Computed properties of Ca2ZnGe3H2 (Pm)

The starting structure is that of CaGaSiH (P3m1), with Ga replaced by equal parts of Zn and Ge and Si replaced by Ge in one ordered arrangement.

Method
GPAW relaxed the cell in PBE, with GPAW's PBE PAW data sets, plane waves to 500 eV, Gaussian smearing of 0.1 eV. A copy was also relaxed with the machine-learned potential PET-OMat-S.

Computing times, on virtual CPUs of a shared server
Method | k-points | One run
PBE (GPAW) | 8×9×5 | 7.2 min on 2 CPUs
r2SCAN (GPAW) | 8×9×5 | 8.7 min on 4 CPUs
PET-OMat-S | n/a | under 1 s on 1 CPU
One run is the wall time to compute the 8-atom cell from scratch, at fixed geometry with those k-points, plus any analysis of its bands, orbitals and charges, which differs between methods.

The density of states is a broadened average over interpolated bands, and can be 20% or more from the value at the Fermi level itself.

Properties
Method | Formation energy (eV/atom) | Volume per atom (Å³) | Bulk modulus (GPa) | Density of states at E_F (states/eV per atom)
PBE | −0.350 | 17.87 | n/a | 0.03
PET-OMat-S | −0.359 | 17.82 | 46 | n/a

It has no band gap in PBE.

Stability
At 0 K, PET-OMat-S finds no imaginary vibration in a supercell of 32 atoms.

Structure
data_Ca2ZnGe3H2
_symmetry_space_group_name_H-M 'Pm'
_symmetry_Int_Tables_number 6
_cell_length_a 4.774
_cell_length_b 4.162
_cell_length_c 7.196
_cell_angle_alpha 90
_cell_angle_beta 90.24
_cell_angle_gamma 90
loop_
_atom_site_label
_atom_site_fract_x
_atom_site_fract_y
_atom_site_fract_z
H1 0.074 0.5 0.8281
H2 0.0672 0 0.3378
Ca1 0.9906 0 0.0164
Ca2 0.0178 0.5 0.4845
Zn1 0.433 0 0.3284
Ge1 0.5837 0 0.6616
Ge2 0.4361 0.5 0.8387
Ge3 0.5665 0.5 0.1712